Relaxed structures: Re7B3

The amount of W in Re7B3 was varied, by putting it in place of one Re atom (site 3 of 3) in cells of 40 and 20 atoms. In each cell the atoms and the lattice relaxed.

Re7B3 (P63mc), relaxed in PBEsol (VASP):
{"group": "P6_3mc", "cell": {"a": 7.487, "c": 4.881}, "sites": [["B", "6c", 0.1899, 0.3799, 0.8403], ["Re", "2b", "1/3", "2/3", 0.0878], ["Re", "6c", 0.0914, 0.5457, 0.5488], ["Re", "6c", 0.1227, 0.2454, 0.2524]]}

W substituting for Re (site 3 of 3) in Re7B3 (P63mc), 3.57% W, relaxed in PBEsol (VASP):
40
Lattice="7.4857 -0.0036 0.0052 -3.7459 6.4881 0 0.0066 0.0038 9.7835" pbc="T T T"
W 5.127 2.96 0.216
Re 3.757 0.591 0.253
Re 2.391 2.958 0.253
Re 0.016 4.335 0.446
Re 0.008 1.593 1.235
Re -2.363 5.698 1.235
Re 2.367 5.692 1.237
B 2.138 1.235 1.662
B 5.359 1.228 1.678
B 3.743 4.026 1.678
Re -1.361 3.54 2.69
Re 1.36 3.541 2.689
Re 0 5.896 2.689
Re 3.74 2.159 2.884
Re 1.38 0.797 3.679
Re 6.11 0.794 3.686
Re 3.743 4.895 3.686
B 0.001 2.466 4.111
B -1.61 5.256 4.111
B 1.61 5.255 4.113
Re 3.738 0.59 5.135
Re 2.38 2.942 5.135
Re 5.095 2.942 5.132
Re -0.002 4.324 5.335
Re 0 1.592 6.121
Re -2.368 5.692 6.121
Re 2.365 5.691 6.123
B 2.132 1.231 6.563
B 5.349 1.229 6.56
B 3.738 4.018 6.56
Re -1.347 3.548 7.538
Re 1.359 3.54 7.588
Re -0.001 5.895 7.588
Re 3.732 2.154 7.766
Re 1.389 0.802 8.585
Re 6.12 0.788 8.559
Re 3.742 4.906 8.559
B -0.019 2.473 9.009
B -1.614 5.235 9.009
B 1.617 5.259 9.009

W substituting for Re (site 3 of 3) in Re7B3 (P63mc), 7.14% W, relaxed in PBEsol (VASP):
20
Lattice="0.0067 0.0039 4.9017 7.4864 -0.0046 0.0105 -3.7471 6.4902 0" pbc="T T T"
W 5.121 2.956 0.214
Re 3.751 0.589 0.26
Re 2.386 2.954 0.26
Re 0.015 4.336 0.464
Re 0.007 1.591 1.232
Re -2.366 5.701 1.232
Re 2.365 5.692 1.239
B 2.137 1.234 1.674
B 5.354 1.229 1.683
B 3.741 4.023 1.683
Re -1.355 3.545 2.654
Re 1.356 3.539 2.707
Re -0.004 5.895 2.707
Re 3.726 2.151 2.891
Re 1.387 0.801 3.701
Re 6.119 0.783 3.679
Re 3.738 4.907 3.679
B -0.024 2.473 4.125
B -1.617 5.233 4.125
B 1.614 5.259 4.129

W substituting for Re (site 3 of 3) in Re7B3 (P63mc), 7.14% W, relaxed in r2SCAN (VASP):
20
Lattice="0.0052 0.003 4.9102 7.5078 -0.005 0.0081 -3.7582 6.5094 0" pbc="T T T"
W 5.134 2.964 0.209
Re 3.764 0.594 0.261
Re 2.396 2.963 0.261
Re 0.013 4.347 0.454
Re 0.007 1.597 1.234
Re -2.372 5.717 1.234
Re 2.37 5.708 1.242
B 2.139 1.235 1.677
B 5.373 1.231 1.685
B 3.752 4.038 1.685
Re 1.357 3.549 2.712
Re -1.361 3.554 2.657
Re -0.006 5.91 2.712
Re 3.735 2.157 2.887
Re 1.391 0.803 3.71
Re 6.133 0.786 3.685
Re 3.747 4.919 3.685
B -0.025 2.476 4.132
B -1.627 5.25 4.132
B 1.62 5.275 4.137
